Relaxed structures: TiMo5PtAl

One point defect at a time was put into TiMo5PtAl: Ti vacancy; Pt-on-Ti antisite; Pt vacancy. The perfect cell has 32 atoms. Its lattice was held, and the atoms relaxed.

TiMo5PtAl (Pmm2), relaxed in r2SCAN+D3(BJ)-ATM:
{"group": "Pmm2", "cell": {"a": 4.95, "b": 4.986, "c": 4.951}, "sites": [["Al", "1d", 0.5, 0.5, 0.5026], ["Mo", "1c", 0.5, 0, 0.2589], ["Mo", "2f", 0.2544, 0.5, 0.0045], ["Mo", "2g", 0, 0.253, 0.4932], ["Pt", "1a", 0, 0, 0.9901], ["Ti", "1c", 0.5, 0, 0.753]]}

A neutral Ti vacancy in TiMo5PtAl (Pmm2), 32-atom cell, relaxed in r2SCAN:
{"group": "Imm2", "cell": {"a": 9.922, "b": 9.995, "c": 9.932}, "sites": [["Al", "4d", 0, 0.2485, 0.4982], ["Al", "4d", 0, 0.2502, 0.9972], ["Mo", "2a", 0, 0, 0.1145], ["Mo", "2a", 0, 0, 0.6379], ["Mo", "2b", 0, 0.5, 0.1207], ["Mo", "2b", 0, 0.5, 0.6185], ["Mo", "8e", 0.1221, 0.2451, 0.2472], ["Mo", "8e", 0.1223, 0.2446, 0.7462], ["Mo", "8e", 0.2485, 0.375, 0.5025], ["Mo", "8e", 0.2497, 0.3739, 0.0038], ["Pt", "4c", 0.2466, 0.5, 0.7535], ["Pt", "4c", 0.2484, 0.5, 0.2589], ["Ti", "2a", 0, 0, 0.3724], ["Ti", "2b", 0, 0.5, 0.3739], ["Ti", "2b", 0, 0.5, 0.8737]]}

A neutral Ti vacancy in TiMo5PtAl (Pmm2), 32-atom cell, relaxed in PBEsol:
{"group": "Imm2", "cell": {"a": 9.876, "b": 9.935, "c": 9.861}, "sites": [["Al", "4d", 0, 0.2485, 0.4981], ["Al", "4d", 0, 0.249, 0.9968], ["Mo", "2a", 0, 0, 0.116], ["Mo", "2a", 0, 0, 0.6377], ["Mo", "2b", 0, 0.5, 0.1216], ["Mo", "2b", 0, 0.5, 0.6193], ["Mo", "8e", 0.1227, 0.2455, 0.2473], ["Mo", "8e", 0.1227, 0.2455, 0.7464], ["Mo", "8e", 0.2482, 0.3748, 0.5022], ["Mo", "8e", 0.2497, 0.3738, 0.0034], ["Pt", "4c", 0.247, 0.5, 0.7528], ["Pt", "4c", 0.2488, 0.5, 0.2583], ["Ti", "2a", 0, 0, 0.3737], ["Ti", "2b", 0, 0.5, 0.3743], ["Ti", "2b", 0, 0.5, 0.8747]]}

A neutral Ti vacancy in TiMo5PtAl (Pmm2), 32-atom cell, relaxed in r2SCAN+D3(BJ)-ATM:
{"group": "Imm2", "cell": {"a": 9.901, "b": 9.971, "c": 9.902}, "sites": [["Al", "4d", 0, 0.2485, 0.4982], ["Al", "4d", 0, 0.2502, 0.9972], ["Mo", "2a", 0, 0, 0.1141], ["Mo", "2a", 0, 0, 0.638], ["Mo", "2b", 0, 0.5, 0.1208], ["Mo", "2b", 0, 0.5, 0.6185], ["Mo", "8e", 0.1222, 0.2451, 0.2472], ["Mo", "8e", 0.1223, 0.2446, 0.7464], ["Mo", "8e", 0.2485, 0.375, 0.5024], ["Mo", "8e", 0.2497, 0.3738, 0.0037], ["Pt", "4c", 0.2466, 0.5, 0.7534], ["Pt", "4c", 0.2485, 0.5, 0.2589], ["Ti", "2a", 0, 0, 0.3725], ["Ti", "2b", 0, 0.5, 0.374], ["Ti", "2b", 0, 0.5, 0.8738]]}

A neutral Pt-on-Ti antisite in TiMo5PtAl (Pmm2), 32-atom cell, relaxed in r2SCAN:
{"group": "Imm2", "cell": {"a": 9.922, "b": 9.995, "c": 9.932}, "sites": [["Al", "4d", 0, 0.2506, 0.9989], ["Al", "4d", 0, 0.251, 0.4981], ["Mo", "2a", 0, 0, 0.1336], ["Mo", "2a", 0, 0, 0.6185], ["Mo", "2b", 0, 0.5, 0.1205], ["Mo", "2b", 0, 0.5, 0.6204], ["Mo", "8e", 0.1224, 0.2444, 0.2476], ["Mo", "8e", 0.123, 0.2453, 0.7468], ["Mo", "8e", 0.249, 0.374, 0.5016], ["Mo", "8e", 0.2493, 0.127, 0.5029], ["Pt", "2a", 0, 0, 0.8794], ["Pt", "4c", 0.2439, 0.5, 0.7536], ["Pt", "4c", 0.2447, 0.5, 0.2544], ["Ti", "2a", 0, 0, 0.3752], ["Ti", "2b", 0, 0.5, 0.3722], ["Ti", "2b", 0, 0.5, 0.8745]]}

A neutral Pt-on-Ti antisite in TiMo5PtAl (Pmm2), 32-atom cell, relaxed in PBEsol:
{"group": "Imm2", "cell": {"a": 9.876, "b": 9.935, "c": 9.861}, "sites": [["Al", "4d", 0, 0.2507, 0.9992], ["Al", "4d", 0, 0.2512, 0.4981], ["Mo", "2a", 0, 0, 0.1341], ["Mo", "2a", 0, 0, 0.6179], ["Mo", "2b", 0, 0.5, 0.1212], ["Mo", "2b", 0, 0.5, 0.621], ["Mo", "8e", 0.1229, 0.2448, 0.2479], ["Mo", "8e", 0.1233, 0.2455, 0.7471], ["Mo", "8e", 0.2493, 0.374, 0.5014], ["Mo", "8e", 0.2495, 0.127, 0.5025], ["Pt", "2a", 0, 0, 0.8791], ["Pt", "4c", 0.2441, 0.5, 0.753], ["Pt", "4c", 0.2451, 0.5, 0.2536], ["Ti", "2a", 0, 0, 0.3755], ["Ti", "2b", 0, 0.5, 0.3727], ["Ti", "2b", 0, 0.5, 0.8751]]}

A neutral Pt-on-Ti antisite in TiMo5PtAl (Pmm2), 32-atom cell, relaxed in r2SCAN+D3(BJ)-ATM:
{"group": "Imm2", "cell": {"a": 9.901, "b": 9.971, "c": 9.902}, "sites": [["Al", "4d", 0, 0.2506, 0.9989], ["Al", "4d", 0, 0.251, 0.4981], ["Mo", "2a", 0, 0, 0.1338], ["Mo", "2a", 0, 0, 0.6183], ["Mo", "2b", 0, 0.5, 0.1205], ["Mo", "2b", 0, 0.5, 0.6204], ["Mo", "8e", 0.1225, 0.2445, 0.2477], ["Mo", "8e", 0.1231, 0.2454, 0.7469], ["Mo", "8e", 0.249, 0.374, 0.5015], ["Mo", "8e", 0.2493, 0.1271, 0.5028], ["Pt", "2a", 0, 0, 0.8794], ["Pt", "4c", 0.244, 0.5, 0.7536], ["Pt", "4c", 0.2448, 0.5, 0.2543], ["Ti", "2a", 0, 0, 0.3753], ["Ti", "2b", 0, 0.5, 0.3723], ["Ti", "2b", 0, 0.5, 0.8745]]}

A neutral Pt vacancy in TiMo5PtAl (Pmm2), 32-atom cell, relaxed in r2SCAN:
{"group": "Imm2", "cell": {"a": 9.922, "b": 9.995, "c": 9.932}, "sites": [["Al", "8e", 0.2495, 0.2511, 0.748], ["Mo", "4c", 0.2445, 0, 0.8691], ["Mo", "4c", 0.2484, 0.5, 0.87], ["Mo", "4d", 0, 0.1249, 0.7635], ["Mo", "4d", 0, 0.1264, 0.2491], ["Mo", "4d", 0, 0.3722, 0.2564], ["Mo", "4d", 0, 0.3741, 0.7504], ["Mo", "8e", 0.1255, 0.2475, 0.9988], ["Mo", "8e", 0.1272, 0.2491, 0.4962], ["Pt", "2a", 0, 0, 0.5072], ["Pt", "2b", 0, 0.5, 0.0043], ["Pt", "2b", 0, 0.5, 0.5052], ["Ti", "4c", 0.2443, 0, 0.1225], ["Ti", "4c", 0.2481, 0.5, 0.1228]]}

A neutral Pt vacancy in TiMo5PtAl (Pmm2), 32-atom cell, relaxed in PBEsol:
{"group": "Imm2", "cell": {"a": 9.876, "b": 9.935, "c": 9.861}, "sites": [["Al", "8e", 0.2495, 0.251, 0.7481], ["Mo", "4c", 0.2446, 0, 0.8703], ["Mo", "4c", 0.2486, 0.5, 0.8707], ["Mo", "4d", 0, 0.1246, 0.7624], ["Mo", "4d", 0, 0.1259, 0.2489], ["Mo", "4d", 0, 0.3721, 0.2554], ["Mo", "4d", 0, 0.374, 0.7504], ["Mo", "8e", 0.125, 0.2475, 0.9987], ["Mo", "8e", 0.127, 0.2492, 0.4968], ["Pt", "2a", 0, 0, 0.5062], ["Pt", "2b", 0, 0.5, 0.0037], ["Pt", "2b", 0, 0.5, 0.5037], ["Ti", "4c", 0.2447, 0, 0.1225], ["Ti", "4c", 0.2481, 0.5, 0.1235]]}

A neutral Pt vacancy in TiMo5PtAl (Pmm2), 32-atom cell, relaxed in r2SCAN+D3(BJ)-ATM:
{"group": "Imm2", "cell": {"a": 9.901, "b": 9.971, "c": 9.902}, "sites": [["Al", "8e", 0.2495, 0.2511, 0.7481], ["Mo", "4c", 0.2444, 0, 0.8692], ["Mo", "4c", 0.2485, 0.5, 0.8701], ["Mo", "4d", 0, 0.1249, 0.7634], ["Mo", "4d", 0, 0.1263, 0.2485], ["Mo", "4d", 0, 0.3721, 0.2563], ["Mo", "4d", 0, 0.374, 0.7504], ["Mo", "8e", 0.1254, 0.2473, 0.9989], ["Mo", "8e", 0.1272, 0.2491, 0.4963], ["Pt", "2a", 0, 0, 0.5071], ["Pt", "2b", 0, 0.5, 0.0042], ["Pt", "2b", 0, 0.5, 0.5051], ["Ti", "4c", 0.2443, 0, 0.1225], ["Ti", "4c", 0.248, 0.5, 0.1229]]}
